Crystal record: CoAg3 (C2/m)

This crystal was built from CoPt3 (C2/m) by replacing Pt by Ag.

How was it computed?
r2SCAN: meta-GGA DFT (our DFT code), gave the structure
HSE06: hybrid DFT (our DFT code), relaxed for itself
PBEsol: plane-wave DFT (our DFT code), relaxed for itself

Computing times, on virtual CPUs of a shared AMD EPYC server
Method | k-points | One run
r2SCAN (our DFT code) | 13×13×8 | 1.7 min on 2 CPUs
PBEsol (our DFT code) | 13×13×8 | 80 s on 1 CPU
MN15-L (VASP) | 13×13×8 | not given
r2SCAN (our DFT code, second run) | 13×13×8 | 74 s on 2 CPUs
HSEsol (our DFT code) | 11×11×7 | 2.1 min on 12 CPUs
HSE06 (our DFT code) | 11×11×7 | 2.9 min on 12 CPUs
PBEsol+DMFT (w2dynamics) | 12×12×8 | not given
One run is the wall time to compute the 4-atom cell from scratch, at fixed geometry with those k-points, plus any analysis of its bands, orbitals and charges, which differs between methods. DMFT's k-points and times are for primitive cells, which can have fewer atoms, and one run covers its bands and all the iterations of its loop.

A machine-learned potential finds that this structure, once disturbed, distorts and gains at least 5 meV per atom. r2SCAN tends to overstate a metal's moments. HSE06 tends to make a metal's bands too wide and its moments too large, so a GGA is often nearer to measurement. The density of states is a broadened average over interpolated bands, and can be 20% or more from the value at the Fermi level itself. Bulk CoAg3 was computed with parallel spins. At its relaxed geometry under PBEsol, the lower of two antiparallel starts ends within 15 meV per magnetic atom, so the true order is left open.

Where are the atoms?
The crystal is monoclinic (C2/m). Its primitive cell in fractional coordinates:
a, b, c = 4.91, 4.91, 4.92 Å; α, β, γ = 100.51°, 100.51°, 33.64°
Co 0 0 0
Ag 0.5 0.5 0.5
Ag 0.2554 0.2554 0.7577
Ag 0.7446 0.7446 0.2423

What does the calculation predict?
Formation energy (eV/atom): r2SCAN gives 0.258, HSE06 gives 0.077, PBEsol gives 0.318
Spin moment per atom (μB): r2SCAN gives 0.49, HSE06 gives 0.51, PBEsol gives 0.42
Volume per atom (Å³): r2SCAN gives 16.12, HSE06 gives 16.69, PBEsol gives 15.20
Bulk modulus (GPa): PBEsol gives 135
Density of states at E_F (states/eV per atom): r2SCAN gives 0.34, HSE06 gives 0.23, PBEsol gives 0.95
Shear modulus (GPa): PBEsol gives 43

It has no band gap in r2SCAN. It has none in HSEsol or HSE06 either. Dynamical mean-field theory (PBEsol+DMFT in w2dynamics; U = 7.3 eV and J = 0.88 eV on Co d) describes the paramagnet at 600 K. Such results depend on U and J. The paramagnet is a bad metal, in which d electrons of Co scatter too strongly to form quasiparticles, so it has no mass enhancement. It has unscreened d moments of up to 1.9 μB.

What is known of its stability?
At 0 K, r2SCAN finds no imaginary vibration at the zone centre, though the hybrid HSEsol in our DFT code finds it unstable, with imaginary vibration at the zone centre (down to 33i cm⁻¹). In r2SCAN it is unstable against its elements.